Cd2GeSiP4 (I-4)

The starting structure is a calculated one from the Open Quantum Materials Database.

Method
Structure relaxed by r2SCAN in our DFT code. Also run on that structure: the hybrid HSE06 (VASP). Relaxed separately: PBEsol (our DFT code) and the machine-learned potential PET-OMAD-S.

Computing times, on virtual CPUs of a shared AMD EPYC server
Method | k-points | One run
r2SCAN (our DFT code) | 6×6×6 | 68 s on 1 CPU
PBEsol (our DFT code) | 6×6×6 | 37 s on 1 CPU
TASK (VASP) | 6×6×6 | not given
r2SCAN+SOC (our DFT code) | 6×6×6 | 2.4 min on 1 CPU
PBE0 (VASP) | 3×3×3 | not given
HSE06 (VASP) | 3×3×3 | not given
PET-OMAD-S | n/a | under 1 s on 1 CPU
One run is the wall time to compute the 8-atom cell from scratch, at fixed geometry with those k-points, plus any analysis of its bands, orbitals and charges, which differs between methods.

The formation energy's elemental references include orthorhombic P.

Properties
Band gap (eV): r2SCAN gives 1.61, HSE06 gives 2.10, PBEsol gives 1.25
Formation energy (eV/atom): r2SCAN gives −0.231, PBEsol gives −0.156, PET-OMAD-S gives −0.152
Volume per atom (Å³): r2SCAN gives 21.84, PBEsol gives 21.50, PET-OMAD-S gives 21.51
Mean static permittivity: r2SCAN gives 12.7, PBEsol gives 14.2
Bulk modulus (GPa): PBEsol gives 78, PET-OMAD-S gives 76
Harmonic-mean electron mass (m_e): r2SCAN gives 0.260, PBEsol gives 0.236

In r2SCAN the gap is indirect; the valence edge is mainly P p. PBE0 typically makes a semiconductor's gap 0.5 eV too wide. The hybrid PBE0 in the program VASP disagrees on the band gap, giving 2.72 eV.

Stability
At 0 K, r2SCAN finds no imaginary vibration at the zone centre.

Structure
data_Cd2GeSiP4
_symmetry_space_group_name_H-M 'I-4'
_symmetry_Int_Tables_number 82
_cell_length_a 5.728
_cell_length_b 5.728
_cell_length_c 10.652
_cell_angle_alpha 90
_cell_angle_beta 90
_cell_angle_gamma 90
loop_
_atom_site_label
_atom_site_fract_x
_atom_site_fract_y
_atom_site_fract_z
Si1 0 0.5 0.25
P1 0.2102 0.2561 0.372
Ge1 0 0 0.5
Cd1 0 0 0
Cd2 0.5 0 0.25

Cd has 4 P at 2.56 to 2.57 Å; Si has 4 P at 2.26 Å; Ge has 4 P at 2.34 Å.